Relaxed structures: BAlP2

Shear strain was applied to BAlP2 between [110] and [001]. The strain is the decrease of the right angle between them, in hundredths of a radian. Indices refer to the conventional cell of the ordered crystal (P-4m2). On the cubic axes of the simpler crystal in which Al and B aren't told apart, [001] is of the type <100> and [110] is of the type <100>. Only the atoms relaxed in the strained cells.

BAlP2 (P-4m2), +1.5% shear strain between [110] and [001], relaxed in PBEsol (GPAW):
{"group": "C2", "cell": {"a": 4.911, "b": 4.91, "c": 5.221, "beta": 90.86}, "sites": [["Al", "2b", 0, 0.5029, 0.5], ["B", "2a", 0, 0.9992, 0], ["P", "4c", 0.2488, 0.2489, 0.7934]]}

BAlP2 (P-4m2), +3% shear strain between [110] and [001], relaxed in PBEsol (GPAW):
{"group": "C2", "cell": {"a": 4.911, "b": 4.91, "c": 5.221, "beta": 91.72}, "sites": [["Al", "2b", 0, 0.5058, 0.5], ["B", "2a", 0, 0.9984, 0], ["P", "4c", 0.2476, 0.2479, 0.7933]]}

BAlP2 (P-4m2), +4.5% shear strain between [110] and [001], relaxed in PBEsol (GPAW):
{"group": "C2", "cell": {"a": 4.912, "b": 4.91, "c": 5.222, "beta": 92.58}, "sites": [["Al", "2b", 0, 0.5088, 0.5], ["B", "2a", 0, 0.9976, 0], ["P", "4c", 0.2464, 0.2468, 0.7932]]}
